Trigonal Cd7SSe4Te2 from first principles

Cd7SSe4Te2 was modelled from Pb7SSe4Te2 (R-3m; itself made from PbSe by substitution) by replacing Pb by Cd.

Method
VASP relaxed the cell in r2SCAN, with PBE PAW potentials (S, Se, Cd, Te), a 450 eV cutoff, Gaussian smearing of 0.1 eV. That geometry also served for TASK (VASP). A copy was also relaxed with PBEsol (VASP) and the machine-learned potential MACE-MPA-0.

Computing times, on virtual CPUs of a shared Intel Xeon server
Method | k-points | One run
r2SCAN (VASP) | 9×9×9 | 4.3 min on 16 CPUs
PBEsol (VASP) | 9×9×9 | 2.8 min on 12 CPUs
TASK (VASP) | 9×9×9 | 6.1 min on 8 CPUs
HSE06 (VASP) | 5×5×5 | 3.3 h on 16 CPUs
MACE-MPA-0 | n/a | under 1 s on 1 CPU
One run is the wall time to compute the 14-atom cell from scratch, at fixed geometry with those k-points, plus any analysis of its bands, orbitals and charges, which differs between methods.

A machine-learned potential finds that this structure, once disturbed, distorts and gains at least 39 meV per atom. The formation energy's elemental references include the S8 molecule. TASK is a meta-GGA for band gaps, whose exchange depends strongly on the kinetic energy density, with LDA correlation. The density of states is a broadened average over interpolated bands, and can be 20% or more from the value at the Fermi level itself.

Structure
data_Cd7SSe4Te2
_symmetry_space_group_name_H-M 'R-3m'
_symmetry_Int_Tables_number 166
_cell_length_a 4.069
_cell_length_b 4.069
_cell_length_c 70.457
_cell_angle_alpha 90
_cell_angle_beta 90
_cell_angle_gamma 120
loop_
_atom_site_label
_atom_site_fract_x
_atom_site_fract_y
_atom_site_fract_z
S1 0 0 0.5
Se1 0 0 0.2112
Se2 0 0 0.3565
Te1 0 0 0.0727
Cd1 0 0 0.4326
Cd2 0 0 0.1454
Cd3 0 0 0.2872
Cd4 0 0 0

Stability
At 0 K, MACE-MPA-0 finds it unstable, with imaginary vibration at the zone centre (down to 28i cm⁻¹).

Properties
Property | r2SCAN | PBEsol | MACE-MPA-0 | TASK
Formation energy (eV/atom) | −0.561 | −0.402 | −0.425 | n/a
Volume per atom (Å³) | 24.05 | 23.28 | 24.69 | n/a
Bulk modulus (GPa) | n/a | n/a | 51 | n/a
Density of states within 0.4 eV of E_F (states/eV per atom) | 0.17 | 0.24 | n/a | 0.11

It has no band gap in r2SCAN.